Cd7ZnS6Se2 (P3m1)

The starting structure is that of CdS (P6_3mc), with 1/8 of the Cd replaced by Zn and 1/4 of the S replaced by Se in one ordered arrangement.

HSE06: hybrid DFT (VASP), gave the structure
r2SCAN: meta-GGA DFT (VASP), relaxed for itself
SevenNet-0: machine-learned potential, relaxed for itself

Computing times, on virtual CPUs of a shared Intel Xeon server
Method | k-points | One run
HSE06 (VASP) | 4×4×1 | not given
r2SCAN (VASP) | 7×7×1 | not given
TASK (GPAW) | 7×7×1 | 7.2 min on 4 CPUs
TPSS (VASP) | 7×7×1 | not given
HSEsol (VASP) | 4×4×1 | not given
SevenNet-0 | n/a | under 1 s on 1 CPU
One run is the wall time to compute the 16-atom cell from scratch, at fixed geometry with those k-points, plus any analysis of its bands, orbitals and charges, which differs between methods. Semilocal runs correct the energies, forces and stresses of HSE06 (VASP) for a coarse k-mesh, and a single run's time leaves them out.

The formation energy's elemental references include the S8 molecule. The HSE06 k-mesh is coarse, which can put its gap about 0.05 eV off.

Trigonal, P3m1 (No. 156), with a = 4.172 Å, c = 27.236 Å
S 1b (1/3, 2/3, 0.2164), 1a (0, 0, 0.0919), 1a (0, 0, 0.3410), 1b (1/3, 2/3, 0.7186), 1b (1/3, 2/3, 0.9674), 1a (0, 0, 0.8429)
Zn 1b (1/3, 2/3, 0.6322)
Se 1b (1/3, 2/3, 0.4694), 1a (0, 0, 0.6045)
Cd 1b (1/3, 2/3, 0.1227), 1a (0, 0, 0.9982), 1b (1/3, 2/3, 0.3718), 1a (0, 0, 0.2472), 1a (0, 0, 0.5069), 1b (1/3, 2/3, 0.8737), 1a (0, 0, 0.7491)

Band gap (eV): HSE06 gives 1.77, r2SCAN gives 1.25
Formation energy (eV/atom): HSE06 gives −0.758, r2SCAN gives −0.794, SevenNet-0 gives −0.646
Volume per atom (Å³): HSE06 gives 25.67, r2SCAN gives 25.54, SevenNet-0 gives 26.37
Bulk modulus (GPa): SevenNet-0 gives 50
Harmonic-mean electron mass (m_e): r2SCAN gives 0.143

In HSE06 the gap is direct; the valence edge is mainly Se p; the conduction edge is mainly Cd s and S s. LDA in the program GPAW disagrees on the band gap, giving 0.51 eV. Local-orbital WC in the program PySCF disagrees on the band gap, giving 0.60 eV.

At 0 K, SevenNet-0 finds no imaginary vibration in a supercell of 64 atoms.